Relaxed structures: ZrZn5

In ZrZn5, every Zr atom was replaced by V or Mn. Each began in the structure of ZrZn5, and the atoms and the lattice relaxed within its symmetry.

ZrZn5 (Cmmm), relaxed in LDA (VASP):
{"group": "Cmmm", "cell": {"a": 3.954, "b": 11.144, "c": 4.047}, "sites": [["Zn", "2c", 0, 0.5, 0.5], ["Zn", "4i", 0, 0.3191, 0], ["Zn", "4j", 0, 0.1678, 0.5], ["Zr", "2a", 0, 0, 0]]}

VZn5 (Cmmm), relaxed in PBEsol (our DFT code):
{"group": "Cmmm", "cell": {"a": 3.797, "b": 11.049, "c": 3.877}, "sites": [["V", "2a", 0, 0, 0], ["Zn", "2c", 0, 0.5, 0.5], ["Zn", "4i", 0, 0.3284, 0], ["Zn", "4j", 0, 0.1599, 0.5]]}

VZn5 (started in Cmmm), relaxed in HSE06 (our DFT code):
{"group": "P2/m", "cell": {"a": 3.889, "b": 3.923, "c": 5.924, "beta": 109.05}, "sites": [["V", "1a", 0, 0, 0], ["Zn", "1e", 0.5, 0.5, 0], ["Zn", "2m", 0.3288, 0, 0.6584], ["Zn", "2n", 0.1571, 0.5, 0.3146]]}

VZn5 (Cmmm), relaxed in LDA (SIESTA):
{"group": "Cmmm", "cell": {"a": 3.736, "b": 10.789, "c": 3.797}, "sites": [["V", "2a", 0, 0, 0], ["Zn", "2c", 0, 0.5, 0.5], ["Zn", "4i", 0, 0.3273, 0], ["Zn", "4j", 0, 0.1618, 0.5]]}

MnZn5 (Cmmm), spin-polarized, relaxed in PBEsol (our DFT code):
{"group": "Cmmm", "cell": {"a": 3.765, "b": 11.197, "c": 3.792}, "sites": [["Mn", "2a", 0, 0, 0], ["Zn", "2c", 0, 0.5, 0.5], ["Zn", "4i", 0, 0.3325, 0], ["Zn", "4j", 0, 0.1614, 0.5]]}

MnZn5 (Cmmm), spin-polarized, relaxed in LDA (VASP):
{"group": "Cmmm", "cell": {"a": 3.706, "b": 11.046, "c": 3.746}, "sites": [["Mn", "2a", 0, 0, 0], ["Zn", "2c", 0, 0.5, 0.5], ["Zn", "4i", 0, 0.333, 0], ["Zn", "4j", 0, 0.1608, 0.5]]}

VZn5 (P2/m), held on the lattice of ZrZn5, relaxed in r2SCAN (our DFT code):
{"group": "P2/m", "cell": {"a": 4.024, "b": 4.116, "c": 6.005, "beta": 109.5}, "sites": [["V", "1a", 0, 0, 0], ["Zn", "1e", 0.5, 0.5, 0], ["Zn", "2m", 0.3288, 0, 0.6573], ["Zn", "2n", 0.1559, 0.5, 0.3106]]}

VZn5 (P2/m), held on the lattice of ZrZn5, relaxed in PBEsol (our DFT code):
{"group": "P2/m", "cell": {"a": 3.993, "b": 4.086, "c": 5.977, "beta": 109.42}, "sites": [["V", "1a", 0, 0, 0], ["Zn", "1e", 0.5, 0.5, 0], ["Zn", "2m", 0.3293, 0, 0.6583], ["Zn", "2n", 0.1567, 0.5, 0.3125]]}

VZn5 (P2/m), held on the lattice of ZrZn5, relaxed in HSE06 (our DFT code):
{"group": "P2/m", "cell": {"a": 4.087, "b": 4.169, "c": 6.048, "beta": 109.69}, "sites": [["V", "1a", 0, 0, 0], ["Zn", "1e", 0.5, 0.5, 0], ["Zn", "2m", 0.3319, 0, 0.6639], ["Zn", "2n", 0.1522, 0.5, 0.3059]]}

VZn5 (P2/m), held on the lattice of ZrZn5, relaxed in LDA (SIESTA):
{"group": "P2/m", "cell": {"a": 3.922, "b": 3.999, "c": 5.859, "beta": 109.47}, "sites": [["V", "1a", 0, 0, 0], ["Zn", "1e", 0.5, 0.5, 0], ["Zn", "2m", 0.3269, 0, 0.6541], ["Zn", "2n", 0.1595, 0.5, 0.3183]]}
